Relaxed structures: WReSe4

In WReSe4, every Se atom was replaced by S or Te. Each began in the structure of WReSe4, and the atoms and the lattice relaxed within its symmetry.

WReS4 (P-6m2), held on the lattice of WReSe4, relaxed in rev-vdW-DF2 (VASP):
{"group": "P-6m2", "cell": {"a": 3.297, "c": 12.96}, "sites": [["Re", "1c", "1/3", "2/3", 0], ["S", "2h", "1/3", "2/3", 0.3814], ["S", "2i", "2/3", "1/3", 0.1129], ["W", "1f", "2/3", "1/3", 0.5]]}
